Relaxed structures: Hg3Zn2Se2Te3

Films of Hg3Zn2Se2Te3 with (11-20) faces were cut to different thicknesses. Each has the bulk's composition, and bare surfaces. Indices refer to the conventional cell of the ordered crystal (R3m). The in-plane lattice was held at the bulk's, and all atoms relaxed.

The (11-20) surface of Hg3Zn2Se2Te3 (R3m), 4.5 Å film, relaxed in PBE:
20
Lattice="18.4478 0 0 -1.0744 7.6359 0 0 0 15.226" pbc="T T F"
Te 12.853 5.914 6.088
Te 5.105 7.245 6.115
Te 17.424 1.499 6.317
Se 9.516 2.796 6.327
Se 2.072 4.359 6.662
Hg 14.873 0.681 7.242
Hg 7.126 2.032 7.209
Hg 10.369 5.186 7.195
Zn 2.823 6.622 7.25
Zn -0.175 3.754 7.379
Zn -0.712 7.572 7.848
Hg 10.906 1.368 8.031
Zn 3.36 2.804 7.976
Hg 14.336 4.499 7.984
Hg 6.589 5.85 8.017
Se 2.609 0.541 8.564
Te 16.887 5.317 8.909
Se 8.979 6.614 8.899
Te 13.391 2.096 9.138
Te 5.643 3.427 9.111

The (11-20) surface of Hg3Zn2Se2Te3 (R3m), 6.7 Å film, relaxed in PBE:
30
Lattice="18.4478 0 0 -1.0744 7.6359 0 0 0 17.452" pbc="T T F"
Te 12.989 5.732 6.16
Te 5.135 7.089 6.169
Se 9.667 2.7 6.344
Te 17.734 1.273 6.4
Se 2.157 4.301 6.638
Hg 7.186 1.978 6.801
Hg 15.058 0.629 6.88
Hg 10.355 5.212 6.96
Zn -0.144 3.722 7.123
Zn 2.743 6.63 7.144
Zn 0.168 0.226 8.726
Se 2.683 0.523 8.726
Hg 10.491 1.737 8.726
Te 13.412 2.012 8.726
Zn 3.028 3.239 8.726
Te 5.685 3.425 8.726
Hg 13.89 4.842 8.726
Te 16.852 5.217 8.726
Hg 6.141 6.252 8.726
Se 8.918 6.624 8.726
Zn -0.144 3.722 10.329
Zn 2.743 6.63 10.308
Hg 10.355 5.212 10.492
Hg 15.058 0.629 10.572
Hg 7.186 1.978 10.651
Se 2.157 4.301 10.814
Te 17.734 1.273 11.052
Se 9.667 2.7 11.108
Te 12.989 5.732 11.292
Te 5.135 7.089 11.283

The (11-20) surface of Hg3Zn2Se2Te3 (R3m), 8.9 Å film, relaxed in PBE:
40
Lattice="18.4478 0 0 -1.0744 7.6359 0 0 0 19.6781" pbc="T T F"
Te 12.966 5.768 6.007
Te 5.001 7.236 6.019
Se 9.541 2.772 6.241
Te 17.707 1.283 6.385
Se 2.193 4.32 6.752
Hg 15.057 0.584 6.999
Hg 7.088 2.029 6.977
Hg 10.431 5.18 7.068
Zn -0.082 3.672 7.253
Zn 2.764 6.652 7.295
Hg 10.707 1.386 8.126
Hg 6.442 6.093 8.133
Hg 14.143 4.602 8.276
Zn 0.182 0.175 8.619
Zn 3.112 3.177 8.734
Se 2.667 0.524 8.838
Te 16.935 5.167 8.838
Se 9.011 6.53 8.827
Te 13.433 1.928 8.859
Te 5.75 3.462 8.96
Te 5.213 7.28 10.718
Te 17.472 1.349 10.84
Se 2.13 4.342 10.84
Te 12.896 5.746 10.819
Se 9.548 2.712 10.851
Zn 2.575 6.995 10.944
Zn -0.355 3.993 11.059
Hg 14.68 0.784 11.402
Hg 6.979 2.275 11.545
Hg 10.169 5.204 11.552
Zn 3.301 2.834 12.383
Zn -0.62 7.49 12.425
Hg 10.968 1.362 12.61
Hg 14.52 4.402 12.679
Hg 6.551 5.847 12.701
Se 2.731 0.502 12.926
Te 17.17 5.101 13.293
Se 9.003 6.59 13.437
Te 13.503 1.95 13.671
Te 5.538 3.418 13.659
